Relaxed structures: Hf3ZrN2

Hydrostatic pressure was applied to Hf3ZrN2. The atoms and the lattice relaxed at each pressure.

Hf3ZrN2 (Amm2), unstable to distortion according to a learned potential, relaxed in r2SCAN (VASP):
{"group": "Amm2", "cell": {"a": 3.255, "b": 7.51, "c": 7.596}, "sites": [["Hf", "2a", 0, 0, 0.7036], ["Hf", "4e", 0.5, 0.2042, 0.9998], ["N", "2a", 0, 0, 0.9966], ["N", "2b", 0.5, 0, 0.5052], ["Zr", "2a", 0, 0, 0.295]]}

Hf3ZrN2 (Amm2), unstable to distortion according to a learned potential, relaxed in PBEsol (GPAW):
{"group": "Amm2", "cell": {"a": 3.24, "b": 7.504, "c": 7.543}, "sites": [["Hf", "2a", 0, 0, 0.7041], ["Hf", "4e", 0.5, 0.2046, 0.9998], ["N", "2a", 0, 0, 0.9986], ["N", "2b", 0.5, 0, 0.5023], ["Zr", "2a", 0, 0, 0.2955]]}

Hf3ZrN2 (Amm2), unstable to distortion according to a learned potential, relaxed in TPSS (VASP):
{"group": "Amm2", "cell": {"a": 3.258, "b": 7.53, "c": 7.6}, "sites": [["Hf", "2a", 0, 0, 0.7043], ["Hf", "4e", 0.5, 0.2048, 0.9998], ["N", "2a", 0, 0, 0.9973], ["N", "2b", 0.5, 0, 0.5041], ["Zr", "2a", 0, 0, 0.2947]]}

Hf3ZrN2 (Amm2), unstable to distortion according to a learned potential, relaxed in AM05 (SIESTA):
{"group": "Amm2", "cell": {"a": 3.239, "b": 7.484, "c": 7.553}, "sites": [["Hf", "2a", 0, 0, 0.7043], ["Hf", "4e", 0.5, 0.2047, 0.9997], ["N", "2a", 0, 0, 0.9974], ["N", "2b", 0.5, 0, 0.504], ["Zr", "2a", 0, 0, 0.2949]]}

Hf3ZrN2 (Amm2), at 5 GPa, relaxed in r2SCAN (VASP):
{"group": "Amm2", "cell": {"a": 3.232, "b": 7.449, "c": 7.533}, "sites": [["Hf", "2a", 0, 0, 0.704], ["Hf", "4e", 0.5, 0.2045, 0.9998], ["N", "2a", 0, 0, 0.9968], ["N", "2b", 0.5, 0, 0.505], ["Zr", "2a", 0, 0, 0.2947]]}

Hf3ZrN2 (Amm2), at 5 GPa, relaxed in PBEsol (GPAW):
{"group": "Amm2", "cell": {"a": 3.217, "b": 7.445, "c": 7.481}, "sites": [["Hf", "2a", 0, 0, 0.7045], ["Hf", "4e", 0.5, 0.2049, 0.9997], ["N", "2a", 0, 0, 0.9987], ["N", "2b", 0.5, 0, 0.5022], ["Zr", "2a", 0, 0, 0.2952]]}

Hf3ZrN2 (Amm2), at 5 GPa, relaxed in AM05 (SIESTA):
{"group": "Amm2", "cell": {"a": 3.215, "b": 7.424, "c": 7.492}, "sites": [["Hf", "2a", 0, 0, 0.7045], ["Hf", "4e", 0.5, 0.2049, 0.9997], ["N", "2a", 0, 0, 0.9975], ["N", "2b", 0.5, 0, 0.5039], ["Zr", "2a", 0, 0, 0.2947]]}

Hf3ZrN2 (Amm2), at 10 GPa, relaxed in r2SCAN (VASP):
{"group": "Amm2", "cell": {"a": 3.211, "b": 7.396, "c": 7.476}, "sites": [["Hf", "2a", 0, 0, 0.7043], ["Hf", "4e", 0.5, 0.2048, 0.9998], ["N", "2a", 0, 0, 0.9969], ["N", "2b", 0.5, 0, 0.5048], ["Zr", "2a", 0, 0, 0.2944]]}

Hf3ZrN2 (Amm2), at 10 GPa, relaxed in PBEsol (GPAW):
{"group": "Amm2", "cell": {"a": 3.195, "b": 7.392, "c": 7.425}, "sites": [["Hf", "2a", 0, 0, 0.7047], ["Hf", "4e", 0.5, 0.2052, 0.9997], ["N", "2a", 0, 0, 0.9988], ["N", "2b", 0.5, 0, 0.5021], ["Zr", "2a", 0, 0, 0.2949]]}

Hf3ZrN2 (Amm2), at 10 GPa, relaxed in AM05 (SIESTA):
{"group": "Amm2", "cell": {"a": 3.194, "b": 7.369, "c": 7.434}, "sites": [["Hf", "2a", 0, 0, 0.7049], ["Hf", "4e", 0.5, 0.2052, 0.9997], ["N", "2a", 0, 0, 0.9976], ["N", "2b", 0.5, 0, 0.5038], ["Zr", "2a", 0, 0, 0.2944]]}

Hf3ZrN2 (Amm2), at 15 GPa, relaxed in r2SCAN (VASP):
{"group": "Amm2", "cell": {"a": 3.191, "b": 7.346, "c": 7.425}, "sites": [["Hf", "2a", 0, 0, 0.7046], ["Hf", "4e", 0.5, 0.205, 0.9997], ["N", "2a", 0, 0, 0.997], ["N", "2b", 0.5, 0, 0.5047], ["Zr", "2a", 0, 0, 0.2942]]}

Hf3ZrN2 (Amm2), at 15 GPa, relaxed in PBEsol (GPAW):
{"group": "Amm2", "cell": {"a": 3.176, "b": 7.343, "c": 7.375}, "sites": [["Hf", "2a", 0, 0, 0.705], ["Hf", "4e", 0.5, 0.2054, 0.9997], ["N", "2a", 0, 0, 0.9989], ["N", "2b", 0.5, 0, 0.502], ["Zr", "2a", 0, 0, 0.2947]]}

Hf3ZrN2 (Amm2), at 15 GPa, relaxed in AM05 (SIESTA):
{"group": "Amm2", "cell": {"a": 3.174, "b": 7.32, "c": 7.384}, "sites": [["Hf", "2a", 0, 0, 0.7052], ["Hf", "4e", 0.5, 0.2054, 0.9997], ["N", "2a", 0, 0, 0.9977], ["N", "2b", 0.5, 0, 0.5037], ["Zr", "2a", 0, 0, 0.2941]]}

Hf3ZrN2 (Amm2), at 20 GPa, relaxed in r2SCAN (VASP):
{"group": "Amm2", "cell": {"a": 3.172, "b": 7.301, "c": 7.378}, "sites": [["Hf", "2a", 0, 0, 0.7049], ["Hf", "4e", 0.5, 0.2052, 0.9997], ["N", "2a", 0, 0, 0.9971], ["N", "2b", 0.5, 0, 0.5046], ["Zr", "2a", 0, 0, 0.2941]]}

Hf3ZrN2 (Amm2), at 20 GPa, relaxed in PBEsol (GPAW):
{"group": "Amm2", "cell": {"a": 3.157, "b": 7.298, "c": 7.328}, "sites": [["Hf", "2a", 0, 0, 0.7052], ["Hf", "4e", 0.5, 0.2056, 0.9997], ["N", "2a", 0, 0, 0.9989], ["N", "2b", 0.5, 0, 0.5019], ["Zr", "2a", 0, 0, 0.2945]]}

Hf3ZrN2 (Amm2), at 20 GPa, relaxed in TPSS (VASP):
{"group": "Amm2", "cell": {"a": 3.172, "b": 7.316, "c": 7.38}, "sites": [["Hf", "2a", 0, 0, 0.7055], ["Hf", "4e", 0.5, 0.2058, 0.9997], ["N", "2a", 0, 0, 0.9976], ["N", "2b", 0.5, 0, 0.5037], ["Zr", "2a", 0, 0, 0.2938]]}

Hf3ZrN2 (Amm2), at 20 GPa, relaxed in AM05 (SIESTA):
{"group": "Amm2", "cell": {"a": 3.155, "b": 7.275, "c": 7.337}, "sites": [["Hf", "2a", 0, 0, 0.7053], ["Hf", "4e", 0.5, 0.2056, 0.9997], ["N", "2a", 0, 0, 0.9977], ["N", "2b", 0.5, 0, 0.5037], ["Zr", "2a", 0, 0, 0.294]]}
